CdTl2SiSe4 (I-42m)

This crystal was derived from MgTl2SiSe4 (I-42m; itself a constructed crystal) by replacing Mg by Cd.

Method
The geometry is from HSE06 (our DFT code, 420 eV cutoff) under symmetry constraints. Values from r2SCAN (our DFT code) and the machine-learned potential PET-OMat-S follow a separate relaxation.

Computing times, on virtual CPUs of a shared AMD EPYC server
Method | k-points | One run
HSE06 (our DFT code) | 5×5×5 | 74 s on 4 CPUs
HSE06 (VASP) | 3×3×3 | not given
r2SCAN (our DFT code) | 5×5×5 | 56 s on 1 CPU
GLLB-SC (GPAW) | 5×5×5 | not given
DD-RSH-CAM+SOC (our DFT code) | 3×3×3 | 3.2 min on 4 CPUs
PET-OMat-S | n/a | under 1 s on 1 CPU
One run is the wall time to compute the 8-atom cell from scratch, at fixed geometry with those k-points, plus any analysis of its bands, orbitals and charges, which differs between methods. One run of DD-RSH-CAM+SOC (our DFT code) leaves out the run for its permittivity. Semilocal runs correct the energies, forces and stresses of HSE06 (VASP) for a coarse k-mesh, and a single run's time leaves them out.

Spin-orbit coupling is left out of the properties listed below, though the crystal holds Tl.

Structure
The crystal is tetragonal, I-42m (No. 121), with a = 8.144 Å, c = 6.731 Å. Its sites are Cd 2a (0, 0, 0); Si 2b (0, 0, 1/2); Se 8i (0.342, 0.342, 0.207); Tl 4c (0, 1/2, 0).

Properties
Property | HSE06 | r2SCAN | PET-OMat-S
Band gap (eV) | 1.39 | 1.15 | n/a
Formation energy (eV/atom) | −0.584 | −0.613 | −0.509
Volume per atom (Å³) | 27.91 | 27.55 | 28.56
Bulk modulus (GPa) | n/a | n/a | 24
Harmonic-mean electron mass (m_e) | n/a | 0.400 | n/a
Harmonic-mean hole mass (m_e) | n/a | 0.71 | n/a

In HSE06 the gap is nearly direct. SOGGA11 in the program VASP disagrees on the volume per atom, giving 39.70 Å³. PBEsol in our DFT code disagrees on the band gap, giving 0.58 eV.

Experiment
The measured lattice constant a is 8.02 Å (Selezen, 2023), while HSE06 gives 8.144 Å. The measured lattice constant c is 6.646 Å (Selezen, 2023), while HSE06 gives 6.731 Å. The measured volume per atom is 26.72 Å³ (Selezen, 2023), while HSE06 gives 27.91 Å³.

Stability
At 0 K, PBEsol in our DFT code finds no imaginary vibration at the zone centre, though SOGGA11 in the program VASP finds it unstable, with imaginary vibration at the zone centre (down to 73i cm⁻¹).